Monoclinic NaAuH2O2 from first principles

This crystal was derived from NaAgH2O2 (Pm; itself made from NaOH by substitution) by replacing Ag by Au.

Method
The geometry is from PBEsol (VASP, 520 eV cutoff) under symmetry constraints. Values from the machine-learned potential SevenNet-l3i5 follow a separate relaxation.

Computing times, on virtual CPUs of a shared server
Method | k-points | One run
PBEsol (VASP) | 11×10×7 | 2.5 min on 1 CPU
r2SCAN+D4 (VASP) | 11×10×7 | 5.5 min on 2 CPUs
SevenNet-l3i5 | n/a | under 1 s on 1 CPU
One run is the wall time to compute the 6-atom cell from scratch, at fixed geometry with those k-points, plus any analysis of its bands, orbitals and charges, which differs between methods.

A machine-learned potential finds that this structure, once disturbed, distorts and gains at least 176 meV per atom. The density of states is a broadened average over interpolated bands, and can be 20% or more from the value at the Fermi level itself.

Properties
Method | Formation energy (eV/atom) | Volume per atom (Å³) | Density of states at E_F (states/eV per atom)
PBEsol | −0.702 | 10.76 | 0.11
SevenNet-l3i5 | −0.684 | 12.59 | n/a

It has no band gap in PBEsol, and the states at the Fermi level are mainly Au d and O p.

Stability
At 0 K, SevenNet-l3i5 finds it unstable, with imaginary vibration at the zone centre (down to 110i cm⁻¹).

Structure
The crystal is monoclinic (Pm). Its primitive cell in fractional coordinates:
a, b, c = 3.124, 3.591, 6.062 Å; α, β, γ = 90°, 108.3°, 90°
H 0.1328 0 0.3976
H 0.9907 0.5 0.5949
O 0.1044 0.5 0.7669
O 0.836 0 0.2748
Na 0.3228 0.5 0.1802
Au 0.6132 0 0.7855